Monoclinic Ca2CN2Cl2 from first principles

Ca2CN2Cl2 was built from Sr2CN2Cl2 (C2/m) by replacing Sr by Ca.

The geometry is from r2SCAN (VASP, 520 eV cutoff) under symmetry constraints. Single-point runs followed with the hybrid HSE06 (VASP).

Computing times, on virtual CPUs of a shared Intel Xeon server
Method | k-points | One run
r2SCAN (VASP) | 6×6×3 | not given
GLLB-SC (GPAW) | 6×6×3 | 6.3 min on 2 CPUs
TPSSh (VASP) | 4×4×2 | not given
HSE06 (VASP) | 4×4×2 | not given
HSE06+BSE (VASP) | 7×7×4 | not given
One run is the wall time to compute the 7-atom cell from scratch, at fixed geometry with those k-points, plus any analysis of its bands, orbitals and charges, which differs between methods. The time of a method with +BSE in its name includes its semilocal bands and screening, but not the run whose gap it borrows.

The formation energy's elemental references include diamond-cubic C. For the thermal conductivity, force constants were fitted to randomly displaced supercells, with k-meshes of their own, for the phonons' Boltzmann equation with three-phonon, four-phonon and isotope scattering. The crystal is perfect, ordered and at its 0 K volume, and conduction and scattering by electrons are left out. With r2SCAN or PBEsol, half of about 90 measured crystals came within a fifth and nine in ten within a factor of 2, not counting the softest and most anharmonic, for which no value is given. Heat that tunnels between modes is added, by Wigner's formula. Where no program gave Born charges under r2SCAN, PBEsol's were used, which in eleven tests changed a value by up to 4%. A learned potential lacks long-range dipole forces, and is typically 10 to 25% from DFT.

The crystal is monoclinic (C2/m). Its primitive cell in POSCAR format:
Ca2CN2Cl2
1.0
4.6838 -1.9947 -0.0113
4.6838 1.9947 -0.0113
-0.9799 0 6.8714
C N Cl Ca
1 2 2 2
Direct
0 0 0
0.1184 0.1184 0.9434
0.8816 0.8816 0.0566
0.3728 0.3728 0.6469
0.6272 0.6272 0.3531
0.3136 0.3136 0.2279
0.6864 0.6864 0.7721

Property | Method and value
Band gap (eV) | r2SCAN gives 5.04, HSE06 gives 6.00
Formation energy (eV/atom) | r2SCAN gives −1.804
Volume per atom (Å³) | r2SCAN gives 18.34
Mean lattice thermal conductivity at 300 K (W/(m K)) | r2SCAN gives 4.46

In r2SCAN the gap is indirect; the valence edge is mainly N p; the conduction edge is mainly Ca d. GLLB-SC in the program GPAW disagrees on the band gap, giving 7.84 eV. Excitons were added by the Bethe-Salpeter equation (HSE06+BSE, in VASP), on PBEsol bands moved rigidly to the gap of HSE06. In tests, such excitons' binding energies lay up to 35% above those of published calculations. The ions are held still. In a polar crystal their screening weakens the real binding, at times severalfold if it is well under 1 eV. The equation's k-mesh and limited bands can put its refractive index 5% off, or 10% near the absorption edge. HSE06's gap is often 1 to 3 eV too narrow in a wide-gap crystal, and about 1 eV in a thin film, which puts the excitons too low by as much, and an index up to 15% too high. In HSE06+BSE, the lowest direct exciton's binding energy is 1.48 eV, the lowest bright exciton's energy is 5.32 eV and the mean refractive index at 589 nm is 1.94. The binding energy counts from the smallest direct gap, and that exciton is dark or weak.

At 0 K, r2SCAN finds no imaginary vibration at the zone centre.